Relaxed structures: Sn2SSe3

In Sn2SSe3, every Sn atom was replaced by Ti or Ge. Each began in the structure of Sn2SSe3, and the atoms and the lattice relaxed within its symmetry.

Ti2SSe3 (P3m1), held on the lattice of Sn2SSe3, relaxed in PBE+D3(BJ):
{"group": "P3m1", "cell": {"a": 3.797, "c": 11.911}, "sites": [["S", "1a", 0, 0, 0.8928], ["Se", "1a", 0, 0, 0.3794], ["Se", "1c", "2/3", "1/3", 0.117], ["Se", "1c", "2/3", "1/3", 0.6202], ["Ti", "1b", "1/3", "2/3", 0.4996], ["Ti", "1b", "1/3", "2/3", 0.991]]}
